Relaxed structures: Ta3NbC4

In Ta3NbC4, every Ta atom was replaced by Al, Si or V. Each began in the structure of Ta3NbC4, and the atoms and the lattice relaxed within its symmetry.

Al3NbC4 (Cmmm), relaxed in PBE (VASP):
{"group": "Cmmm", "cell": {"a": 6.09, "b": 8.644, "c": 3.099}, "sites": [["Al", "2b", 0, 0.5, 0], ["Al", "4f", 0.25, 0.25, 0.5], ["C", "4h", 0.2466, 0.5, 0.5], ["C", "4i", 0, 0.2529, 0], ["Nb", "2a", 0, 0, 0]]}

Si3NbC4 (Cmmm), unstable to distortion according to a learned potential, relaxed in PBE (VASP):
{"group": "Cmmm", "cell": {"a": 5.991, "b": 8.393, "c": 2.965}, "sites": [["C", "4h", 0.2316, 0.5, 0.5], ["C", "4i", 0, 0.2637, 0], ["Nb", "2a", 0, 0, 0], ["Si", "2b", 0, 0.5, 0], ["Si", "4f", 0.25, 0.25, 0.5]]}

V3NbC4 (Cmmm), relaxed in PBE (VASP):
{"group": "Cmmm", "cell": {"a": 6.004, "b": 8.494, "c": 3.013}, "sites": [["C", "4h", 0.2389, 0.5, 0.5], ["C", "4i", 0, 0.2556, 0], ["Nb", "2a", 0, 0, 0], ["V", "2b", 0, 0.5, 0], ["V", "4f", 0.25, 0.25, 0.5]]}

V3NbC4 (Cmmm), held on the lattice of Ta3NbC4, relaxed in r2SCAN (VASP):
{"group": "Cmmm", "cell": {"a": 6.324, "b": 8.931, "c": 3.166}, "sites": [["C", "4h", 0.242, 0.5, 0.5], ["C", "4i", 0, 0.2542, 0], ["Nb", "2a", 0, 0, 0], ["V", "2b", 0, 0.5, 0], ["V", "4f", 0.25, 0.25, 0.5]]}

V3NbC4 (Cmmm), held on the lattice of Ta3NbC4, relaxed in PBE (VASP):
{"group": "Cmmm", "cell": {"a": 6.338, "b": 8.948, "c": 3.171}, "sites": [["C", "4h", 0.2422, 0.5, 0.5], ["C", "4i", 0, 0.2541, 0], ["Nb", "2a", 0, 0, 0], ["V", "2b", 0, 0.5, 0], ["V", "4f", 0.25, 0.25, 0.5]]}
